Relaxed structures: CeFeSi2

In CeFeSi2, every Si atom was replaced by Ge or Sn. Each began in the structure of CeFeSi2, and the atoms and the lattice relaxed within its symmetry.

CeFeSi2 (Cmcm), unstable to distortion according to a learned potential, relaxed in r2SCAN (our DFT code):
{"group": "Cmcm", "cell": {"a": 4.039, "b": 16.629, "c": 3.993}, "sites": [["Ce", "4c", 0, 0.1113, 0.25], ["Fe", "4c", 0, 0.3242, 0.25], ["Si", "4c", 0, 0.2498, 0.75], ["Si", "4c", 0, 0.4593, 0.25]]}

CeFeSi2 (Cmcm), unstable to distortion according to a learned potential, relaxed in PBEsol (GPAW):
{"group": "Cmcm", "cell": {"a": 3.978, "b": 16.655, "c": 3.979}, "sites": [["Ce", "4c", 0, 0.1108, 0.75], ["Fe", "4c", 0, 0.3252, 0.75], ["Si", "4c", 0, 0.2499, 0.25], ["Si", "4c", 0, 0.4601, 0.75]]}

CeFeSi2 (Cmcm), unstable to distortion according to a learned potential, relaxed in LDA (our DFT code):
{"group": "Cmcm", "cell": {"a": 3.946, "b": 16.482, "c": 3.942}, "sites": [["Ce", "4c", 0, 0.1108, 0.75], ["Fe", "4c", 0, 0.3247, 0.75], ["Si", "4c", 0, 0.2499, 0.25], ["Si", "4c", 0, 0.4597, 0.75]]}

CeFeSi2 (Cmcm), unstable to distortion according to a learned potential, relaxed in HSE06 (our DFT code):
{"group": "Cmcm", "cell": {"a": 3.982, "b": 16.469, "c": 3.971}, "sites": [["Ce", "4c", 0, 0.1123, 0.75], ["Fe", "4c", 0, 0.3242, 0.75], ["Si", "4c", 0, 0.2501, 0.25], ["Si", "4c", 0, 0.4586, 0.75]]}

CeFeSi2 (Cmcm), unstable to distortion according to a learned potential, relaxed in HISS (our DFT code):
{"group": "Cmcm", "cell": {"a": 3.973, "b": 16.368, "c": 3.956}, "sites": [["Ce", "4c", 0, 0.1126, 0.25], ["Fe", "4c", 0, 0.3238, 0.25], ["Si", "4c", 0, 0.25, 0.75], ["Si", "4c", 0, 0.4586, 0.25]]}

CeFeGe2 (Cmcm), unstable to distortion according to a learned potential, relaxed in PBEsol (GPAW):
{"group": "Cmcm", "cell": {"a": 4.087, "b": 16.855, "c": 4.136}, "sites": [["Ce", "4c", 0, 0.1124, 0.25], ["Fe", "4c", 0, 0.3232, 0.25], ["Ge", "4c", 0, 0.2502, 0.75], ["Ge", "4c", 0, 0.4576, 0.25]]}

CeFeGe2 (Cmcm), unstable to distortion according to a learned potential, relaxed in LDA (our DFT code):
{"group": "Cmcm", "cell": {"a": 4.057, "b": 16.636, "c": 4.094}, "sites": [["Ce", "4c", 0, 0.1121, 0.75], ["Fe", "4c", 0, 0.3225, 0.75], ["Ge", "4c", 0, 0.2501, 0.25], ["Ge", "4c", 0, 0.4574, 0.75]]}

CeFeGe2 (Cmcm), unstable to distortion according to a learned potential, relaxed in HSE06 (our DFT code):
{"group": "Cmcm", "cell": {"a": 4.079, "b": 16.76, "c": 4.127}, "sites": [["Ce", "4c", 0, 0.1142, 0.25], ["Fe", "4c", 0, 0.323, 0.25], ["Ge", "4c", 0, 0.2505, 0.75], ["Ge", "4c", 0, 0.4573, 0.25]]}

CeFeGe2 (Cmcm), unstable to distortion according to a learned potential, relaxed in HISS (our DFT code):
{"group": "Cmcm", "cell": {"a": 4.055, "b": 16.658, "c": 4.123}, "sites": [["Ce", "4c", 0, 0.1138, 0.25], ["Fe", "4c", 0, 0.3228, 0.25], ["Ge", "4c", 0, 0.2509, 0.75], ["Ge", "4c", 0, 0.4581, 0.25]]}

CeFeGe2 (Cmcm), held on the lattice of CeFeSi2, relaxed in r2SCAN (our DFT code):
{"group": "Cmcm", "cell": {"a": 4.038, "b": 16.63, "c": 3.994}, "sites": [["Ce", "4c", 0, 0.1114, 0.75], ["Fe", "4c", 0, 0.3242, 0.75], ["Ge", "4c", 0, 0.2496, 0.25], ["Ge", "4c", 0, 0.4583, 0.75]]}

CeFeGe2 (Cmcm), held on the lattice of CeFeSi2, relaxed in PBEsol (GPAW):
{"group": "Cmcm", "cell": {"a": 3.978, "b": 16.654, "c": 3.979}, "sites": [["Ce", "4c", 0, 0.1111, 0.25], ["Fe", "4c", 0, 0.3254, 0.25], ["Ge", "4c", 0, 0.2499, 0.75], ["Ge", "4c", 0, 0.4588, 0.25]]}

CeFeGe2 (Cmcm), held on the lattice of CeFeSi2, relaxed in LDA (our DFT code):
{"group": "Cmcm", "cell": {"a": 3.946, "b": 16.484, "c": 3.942}, "sites": [["Ce", "4c", 0, 0.1111, 0.25], ["Fe", "4c", 0, 0.325, 0.25], ["Ge", "4c", 0, 0.2498, 0.75], ["Ge", "4c", 0, 0.4588, 0.25]]}

CeFeGe2 (Cmcm), held on the lattice of CeFeSi2, relaxed in HSE06 (our DFT code):
{"group": "Cmcm", "cell": {"a": 3.982, "b": 16.471, "c": 3.971}, "sites": [["Ce", "4c", 0, 0.1123, 0.75], ["Fe", "4c", 0, 0.3244, 0.75], ["Ge", "4c", 0, 0.2499, 0.25], ["Ge", "4c", 0, 0.4583, 0.75]]}

CeFeGe2 (Cmcm), held on the lattice of CeFeSi2, relaxed in HISS (our DFT code):
{"group": "Cmcm", "cell": {"a": 3.973, "b": 16.373, "c": 3.955}, "sites": [["Ce", "4c", 0, 0.1125, 0.75], ["Fe", "4c", 0, 0.324, 0.75], ["Ge", "4c", 0, 0.2498, 0.25], ["Ge", "4c", 0, 0.4584, 0.75]]}
